Relaxed structures: Sc4AsSe3

A uniaxial stress strained Sc4AsSe3 along [010]. Positive strain is tensile. The atoms and the rest of the lattice relaxed, so that the only stress is the imposed one.

Sc4AsSe3 (Cmmm), relaxed in PBEsol (GPAW):
{"group": "Cmmm", "cell": {"a": 7.652, "b": 10.81, "c": 3.812}, "sites": [["As", "2c", 0, 0.5, 0.5], ["Sc", "4g", 0.2399, 0.5, 0], ["Sc", "4j", 0, 0.256, 0.5], ["Se", "2d", 0, 0, 0.5], ["Se", "4e", 0.25, 0.25, 0]]}

Sc4AsSe3 (Cmmm), -1.5% uniaxial strain along [010], relaxed in r2SCAN (VASP):
{"group": "Cmmm", "cell": {"a": 7.781, "b": 10.799, "c": 3.871}, "sites": [["As", "2c", 0, 0.5, 0.5], ["Sc", "4g", 0.2367, 0.5, 0], ["Sc", "4j", 0, 0.2563, 0.5], ["Se", "2d", 0, 0, 0.5], ["Se", "4e", 0.25, 0.25, 0]]}

Sc4AsSe3 (Cmmm), -1.5% uniaxial strain along [010], relaxed in PBEsol (GPAW):
{"group": "Cmmm", "cell": {"a": 7.666, "b": 10.647, "c": 3.819}, "sites": [["As", "2c", 0, 0.5, 0.5], ["Sc", "4g", 0.2394, 0.5, 0], ["Sc", "4j", 0, 0.2549, 0.5], ["Se", "2d", 0, 0, 0.5], ["Se", "4e", 0.25, 0.25, 0]]}

Sc4AsSe3 (Cmmm), +1.5% uniaxial strain along [010], relaxed in r2SCAN (VASP):
{"group": "Cmmm", "cell": {"a": 7.751, "b": 11.128, "c": 3.855}, "sites": [["As", "2c", 0, 0.5, 0.5], ["Sc", "4g", 0.238, 0.5, 0], ["Sc", "4j", 0, 0.2592, 0.5], ["Se", "2d", 0, 0, 0.5], ["Se", "4e", 0.25, 0.25, 0]]}

Sc4AsSe3 (Cmmm), +1.5% uniaxial strain along [010], relaxed in PBEsol (GPAW):
{"group": "Cmmm", "cell": {"a": 7.639, "b": 10.972, "c": 3.805}, "sites": [["As", "2c", 0, 0.5, 0.5], ["Sc", "4g", 0.2403, 0.5, 0], ["Sc", "4j", 0, 0.2574, 0.5], ["Se", "2d", 0, 0, 0.5], ["Se", "4e", 0.25, 0.25, 0]]}

Sc4AsSe3 (Cmmm), +3% uniaxial strain along [010], relaxed in r2SCAN (VASP):
{"group": "Cmmm", "cell": {"a": 7.737, "b": 11.292, "c": 3.847}, "sites": [["As", "2c", 0, 0.5, 0.5], ["Sc", "4g", 0.2386, 0.5, 0], ["Sc", "4j", 0, 0.2611, 0.5], ["Se", "2d", 0, 0, 0.5], ["Se", "4e", 0.25, 0.25, 0]]}

Sc4AsSe3 (Cmmm), +3% uniaxial strain along [010], relaxed in PBEsol (GPAW):
{"group": "Cmmm", "cell": {"a": 7.627, "b": 11.134, "c": 3.798}, "sites": [["As", "2c", 0, 0.5, 0.5], ["Sc", "4g", 0.2408, 0.5, 0], ["Sc", "4j", 0, 0.2591, 0.5], ["Se", "2d", 0, 0, 0.5], ["Se", "4e", 0.25, 0.25, 0]]}

Sc4AsSe3 (Cmmm), +3% uniaxial strain along [010], other dimensions held, relaxed in r2SCAN (VASP):
{"group": "Cmmm", "cell": {"a": 7.766, "b": 11.292, "c": 3.863}, "sites": [["As", "2c", 0, 0.5, 0.5], ["Sc", "4g", 0.2381, 0.5, 0], ["Sc", "4j", 0, 0.261, 0.5], ["Se", "2d", 0, 0, 0.5], ["Se", "4e", 0.25, 0.25, 0]]}

Sc4AsSe3 (Cmmm), +3% uniaxial strain along [010], other dimensions held, relaxed in PBEsol (GPAW):
{"group": "Cmmm", "cell": {"a": 7.652, "b": 11.134, "c": 3.812}, "sites": [["As", "2c", 0, 0.5, 0.5], ["Sc", "4g", 0.2404, 0.5, 0], ["Sc", "4j", 0, 0.2591, 0.5], ["Se", "2d", 0, 0, 0.5], ["Se", "4e", 0.25, 0.25, 0]]}
